Relaxed structures: ZnS

In ZnS, every Zn atom was replaced by Cu or Hg. Each began in the structure of ZnS, and the atoms and the lattice relaxed within its symmetry.

CuS (P63mc), relaxed in PBEsol:
{"group": "P6_3mc", "cell": {"a": 3.601, "c": 23.991}, "sites": [["Cu", "2a", 0, 0, 0.0006], ["Cu", "2b", "1/3", "2/3", 0.1253], ["Cu", "2b", "1/3", "2/3", 0.3764], ["Cu", "2b", "1/3", "2/3", 0.7505], ["S", "2a", 0, 0, 0.093], ["S", "2b", "1/3", "2/3", 0.2175], ["S", "2b", "1/3", "2/3", 0.4688], ["S", "2b", "1/3", "2/3", 0.8432]]}
